Monoclinic MgVF5 from first principles

The starting structure is Materials Project mp-1388832.

Method
VASP relaxed the atoms and the lattice in PBE+U, with PBE PAW potentials (F, Mg, V_pv), a 520 eV cutoff, Gaussian smearing of 0.05 eV, U = 3.25 eV on V d and 5×5×4 k-points along the computed cell's own vectors. r2SCAN was run once at that geometry, with no U, from the same starting spins. The spins are collinear and spin–orbit coupling is left out, so no moment has an orbital part. An atom's moment is the part within a sphere round it, so the atoms' moments needn't add up to the cell's. In a test, such moments on V to Ni lay typically 0.2 to 0.4 μB from measured ordered moments. In a test, a search of spin orders like the one below ended with antiparallel spins for three in four known antiferromagnets, and with parallel ones for seven in eight ferromagnets.

Computing times, on virtual CPUs of a shared Intel Xeon server
Method | k-points | Work | Runs | Total CPU time
PBE+U (VASP) | 5×5×4 | 1 cell of 14 atoms, relaxed | 5 | 11 h
r2SCAN (VASP) | 5×5×4 | 1 cell of 14 atoms, fixed geometry | 1 | 59 min
A total includes any relaxation, mostly from another method's geometry, and further runs for band edges, spin states, other properties or references, whose cells and meshes can differ.

The PBE+U formation energy is against the pure elements, each relaxed by the same method but with no U on V. It includes the fitted corrections of Wang et al. (2021) that the Materials Project uses: −0.462 eV for each F and −1.700 eV for each V. In a test on known compounds, such values lay typically 0.05 eV per atom from measured enthalpies, and over 0.18 in one case of ten. It doesn't show whether the crystal is stable against other compounds.

Structure
The crystal is monoclinic, C2/c (No. 15), with a = 8.632 Å, b = 6.196 Å, c = 7.585 Å, β = 116.7°. These and the sites are of the conventional cell, and the computed one has 14 atoms.

Element | Site | Position | Spin moment in PBE+U (μB) | Spin moment in r2SCAN (μB)
F | 4e | 0, 0.1308, 1/4 | 0.01 | 0.02
F | 8f | 0.2487, 0.0331, 0.6352 | 0.00 | 0.00
F | 8f | 0.4804, 0.1961, 0.0514 | 0.00 | 0.00
Mg | 4e | 0, 0.4719, 1/4 | 0.00 | 0.00
V | 4a | 0, 0, 0 | 1.90 | 1.87

Results
Net spin moment of the 14-atom cell: PBE+U gives 4.00 μB, r2SCAN gives 4.00 μB
Formation energy: PBE+U gives −3.467 eV/atom
Volume: PBE+U gives 12.94 Å³ per atom

In PBE+U the state given has parallel spins, and a gap at the computed k-points. Its spins started with sizes of 3 μB on V. The crystal was first relaxed from a start with parallel spins, and two other patterns of signs were then tried at that geometry. The first state is the one given. The nearest other had antiparallel spins that cancel, and lay within 1 meV per atom of V of it, above or below. So small a difference leaves the true order open. The relaxation kept the symmetry of the atoms and their starting spins. Any distortions of under 0.02 Å were then averaged out.